Relaxed structures: Nb2Cr3Al

In Nb2Cr3Al, one Al atom in 4 was replaced by Cd, In or Sn. All runs used one cell of 24 atoms, in which the atoms and the lattice relaxed.

Nb2Cr3Al (R-3m), relaxed in HSE06:
{"group": "R-3m", "cell": {"a": 4.782, "c": 12.628}, "sites": [["Al", "3a", 0, 0, 0], ["Cr", "9d", 0, 0.5, 0.5], ["Nb", "6c", 0, 0, 0.3785]]}

Nb2Cr3Al (R-3m), relaxed in HSEsol:
{"group": "R-3m", "cell": {"a": 4.749, "c": 12.546}, "sites": [["Al", "3a", 0, 0, 0], ["Cr", "9d", 0, 0.5, 0.5], ["Nb", "6c", 0, 0, 0.3785]]}

Cd substituting for Al in Nb2Cr3Al (R-3m), 1 in 4, relaxed in r2SCAN:
{"group": "R-3m", "cell": {"a": 9.647, "c": 12.789}, "sites": [["Al", "9e", 0, 0.5, 0], ["Cd", "3a", 0, 0, 0], ["Cr", "18g", 0, 0.2502, 0.5], ["Cr", "18h", 0.0842, 0.1683, 0.1699], ["Nb", "6c", 0, 0, 0.3783], ["Nb", "18h", 0.0052, 0.5026, 0.3788]]}

Cd substituting for Al in Nb2Cr3Al (R-3m), 1 in 4, relaxed in PBEsol:
{"group": "R-3m", "cell": {"a": 9.593, "c": 12.687}, "sites": [["Al", "9e", 0, 0.5, 0], ["Cd", "3a", 0, 0, 0], ["Cr", "18g", 0, 0.2503, 0.5], ["Cr", "18h", 0.0841, 0.1681, 0.1699], ["Nb", "6c", 0, 0, 0.3782], ["Nb", "18h", 0.0051, 0.5026, 0.3785]]}

Cd substituting for Al in Nb2Cr3Al (R-3m), 1 in 4, relaxed in r2SCAN+rVV10:
{"group": "R-3m", "cell": {"a": 9.626, "c": 12.752}, "sites": [["Al", "9e", 0, 0.5, 0], ["Cd", "3a", 0, 0, 0], ["Cr", "18g", 0, 0.2502, 0.5], ["Cr", "18h", 0.0841, 0.1683, 0.1699], ["Nb", "6c", 0, 0, 0.3782], ["Nb", "18h", 0.005, 0.5025, 0.3786]]}

Cd substituting for Al in Nb2Cr3Al (R-3m), 1 in 4, relaxed in HSE06:
{"group": "R-3m", "cell": {"a": 9.572, "c": 12.794}, "sites": [["Al", "9e", 0, 0.5, 0], ["Cd", "3a", 0, 0, 0], ["Cr", "18g", 0, 0.25, 0.5], ["Cr", "18h", 0.0844, 0.1687, 0.1701], ["Nb", "6c", 0, 0, 0.3793], ["Nb", "18h", 0.0052, 0.5026, 0.3802]]}

Cd substituting for Al in Nb2Cr3Al (R-3m), 1 in 4, relaxed in HSEsol:
{"group": "R-3m", "cell": {"a": 9.503, "c": 12.704}, "sites": [["Al", "9e", 0, 0.5, 0], ["Cd", "3a", 0, 0, 0], ["Cr", "18g", 0, 0.2501, 0.5], ["Cr", "18h", 0.0843, 0.1686, 0.1699], ["Nb", "6c", 0, 0, 0.3791], ["Nb", "18h", 0.005, 0.5025, 0.38]]}

In substituting for Al in Nb2Cr3Al (R-3m), 1 in 4, relaxed in r2SCAN:
{"group": "R-3m", "cell": {"a": 9.668, "c": 12.788}, "sites": [["Al", "9e", 0, 0.5, 0], ["Cr", "18g", 0, 0.2495, 0.5], ["Cr", "18h", 0.0847, 0.1693, 0.17], ["In", "3a", 0, 0, 0], ["Nb", "6c", 0, 0, 0.3784], ["Nb", "18h", 0.0058, 0.5029, 0.3789]]}

In substituting for Al in Nb2Cr3Al (R-3m), 1 in 4, relaxed in PBEsol:
{"group": "R-3m", "cell": {"a": 9.612, "c": 12.688}, "sites": [["Al", "9e", 0, 0.5, 0], ["Cr", "18g", 0, 0.2496, 0.5], ["Cr", "18h", 0.0845, 0.1691, 0.1701], ["In", "3a", 0, 0, 0], ["Nb", "6c", 0, 0, 0.3782], ["Nb", "18h", 0.0057, 0.5029, 0.3786]]}

In substituting for Al in Nb2Cr3Al (R-3m), 1 in 4, relaxed in r2SCAN+rVV10:
{"group": "R-3m", "cell": {"a": 9.647, "c": 12.752}, "sites": [["Al", "9e", 0, 0.5, 0], ["Cr", "18g", 0, 0.2495, 0.5], ["Cr", "18h", 0.0846, 0.1692, 0.1699], ["In", "3a", 0, 0, 0], ["Nb", "6c", 0, 0, 0.3782], ["Nb", "18h", 0.0056, 0.5028, 0.3788]]}

In substituting for Al in Nb2Cr3Al (R-3m), 1 in 4, relaxed in HSE06:
{"group": "R-3m", "cell": {"a": 9.596, "c": 12.777}, "sites": [["Al", "9e", 0, 0.5, 0], ["Cr", "18g", 0, 0.2494, 0.5], ["Cr", "18h", 0.085, 0.1699, 0.1699], ["In", "3a", 0, 0, 0], ["Nb", "6c", 0, 0, 0.3791], ["Nb", "18h", 0.006, 0.503, 0.3801]]}

In substituting for Al in Nb2Cr3Al (R-3m), 1 in 4, relaxed in HSEsol:
{"group": "R-3m", "cell": {"a": 9.527, "c": 12.691}, "sites": [["Al", "9e", 0, 0.5, 0], ["Cr", "18g", 0, 0.2494, 0.5], ["Cr", "18h", 0.0849, 0.1698, 0.1698], ["In", "3a", 0, 0, 0], ["Nb", "6c", 0, 0, 0.379], ["Nb", "18h", 0.0058, 0.5029, 0.38]]}

Sn substituting for Al in Nb2Cr3Al (R-3m), 1 in 4, relaxed in r2SCAN:
{"group": "R-3m", "cell": {"a": 9.685, "c": 12.758}, "sites": [["Al", "9e", 0, 0.5, 0], ["Cr", "18g", 0, 0.2491, 0.5], ["Cr", "18h", 0.085, 0.17, 0.1696], ["Nb", "6c", 0, 0, 0.3783], ["Nb", "18h", 0.0057, 0.5029, 0.379], ["Sn", "3a", 0, 0, 0]]}

Sn substituting for Al in Nb2Cr3Al (R-3m), 1 in 4, relaxed in PBEsol:
{"group": "R-3m", "cell": {"a": 9.626, "c": 12.668}, "sites": [["Al", "9e", 0, 0.5, 0], ["Cr", "18g", 0, 0.2491, 0.5], ["Cr", "18h", 0.0849, 0.1698, 0.1697], ["Nb", "6c", 0, 0, 0.3781], ["Nb", "18h", 0.0056, 0.5028, 0.3787], ["Sn", "3a", 0, 0, 0]]}

Sn substituting for Al in Nb2Cr3Al (R-3m), 1 in 4, relaxed in r2SCAN+rVV10:
{"group": "R-3m", "cell": {"a": 9.664, "c": 12.723}, "sites": [["Al", "9e", 0, 0.5, 0], ["Cr", "18g", 0, 0.2492, 0.5], ["Cr", "18h", 0.085, 0.17, 0.1695], ["Nb", "6c", 0, 0, 0.3782], ["Nb", "18h", 0.0056, 0.5028, 0.3788], ["Sn", "3a", 0, 0, 0]]}

Sn substituting for Al in Nb2Cr3Al (R-3m), 1 in 4, relaxed in HSE06:
{"group": "R-3m", "cell": {"a": 9.614, "c": 12.743}, "sites": [["Al", "9e", 0, 0.5, 0], ["Cr", "18g", 0, 0.2492, 0.5], ["Cr", "18h", 0.0852, 0.1704, 0.1694], ["Nb", "6c", 0, 0, 0.3792], ["Nb", "18h", 0.0061, 0.503, 0.3801], ["Sn", "3a", 0, 0, 0]]}

Sn substituting for Al in Nb2Cr3Al (R-3m), 1 in 4, relaxed in HSEsol:
{"group": "R-3m", "cell": {"a": 9.546, "c": 12.658}, "sites": [["Al", "9e", 0, 0.5, 0], ["Cr", "18g", 0, 0.2491, 0.5], ["Cr", "18h", 0.0852, 0.1704, 0.1694], ["Nb", "6c", 0, 0, 0.3791], ["Nb", "18h", 0.0059, 0.5029, 0.38], ["Sn", "3a", 0, 0, 0]]}
